Crystal record: OsPdSb (F-43m)

OsPdSb was modelled from RuPdAs (F-43m) by replacing Ru by Os, then replacing As by Sb.

Method
Structure relaxed by r2SCAN in our DFT code. Also run on that structure: RPA@r2SCAN (VASP). Relaxed separately: the hybrid HSE06 (our DFT code) and r2SCAN+SOC (our DFT code).

Computing times, on virtual CPUs of a shared Intel Xeon server
Method | k-points | One run
r2SCAN (our DFT code) | 12×12×12 | 94 s on 1 CPU
r2SCAN-L (VASP) | 12×12×12 | not given
r2SCAN+SOC (our DFT code) | 12×12×12 | 3.2 min on 1 CPU
HSE06 (our DFT code) | 10×10×10 | 2.2 min on 6 CPUs
RPA@r2SCAN (VASP) | n/a | not given
One run is the wall time to compute the 3-atom cell from scratch, at fixed geometry with those k-points, plus any analysis of its bands, orbitals and charges, which differs between methods. The RPA's time for a cell covers about twenty starts of its program, on the primitive cell and several k-meshes, which count as one run.

The RPA's numerical error is about 5 meV per atom in a crystal with a clear gap and 15 in one without, or at times three times that, so it doesn't resolve smaller differences. The Fermi velocity is from interpolated bands, which at times puts it 10 to 20% too low. HSE06 tends to make a metal's bands too wide and its moments too large, so a GGA is often nearer to measurement. The density of states is a broadened average over interpolated bands, and can be 20% or more from the value at the Fermi level itself.

Structure
Cubic, F-43m (No. 216), with a = 6.069 Å
Sb 4c (1/4, 1/4, 1/4)
Os 4a (0, 0, 0)
Pd 4b (0, 0, 1/2)

Stability
At 0 K, r2SCAN finds no imaginary vibration at the zone centre. In r2SCAN it is unstable against its elements.

Properties
Property | Method and value
Formation energy (eV/atom) | r2SCAN gives 0.306, HSE06 gives 0.227, r2SCAN+SOC gives 0.323, RPA@r2SCAN gives 0.318
Volume per atom (Å³) | r2SCAN gives 18.63, HSE06 gives 18.35, r2SCAN+SOC gives 18.68
Bulk modulus (GPa) | HSE06 gives 185
Density of states at E_F (states/eV per atom) | r2SCAN gives 0.50, HSE06 gives 0.39, r2SCAN+SOC gives 0.53
Shear modulus (GPa) | HSE06 gives 61
Debye temperature from elasticity (K) | HSE06 gives 279
Highest phonon at Γ (cm⁻¹) | r2SCAN gives 220, HSE06 gives 224
Mean Fermi velocity (10⁵ m/s) | r2SCAN gives 6.7, HSE06 gives 8.3, r2SCAN+SOC gives 5.9

It has no band gap in r2SCAN, and the states at the Fermi level are mainly Os d. It has none in HSE06 either. The machine-learned potential PET-OMat-S disagrees on the shear modulus, giving 43 GPa.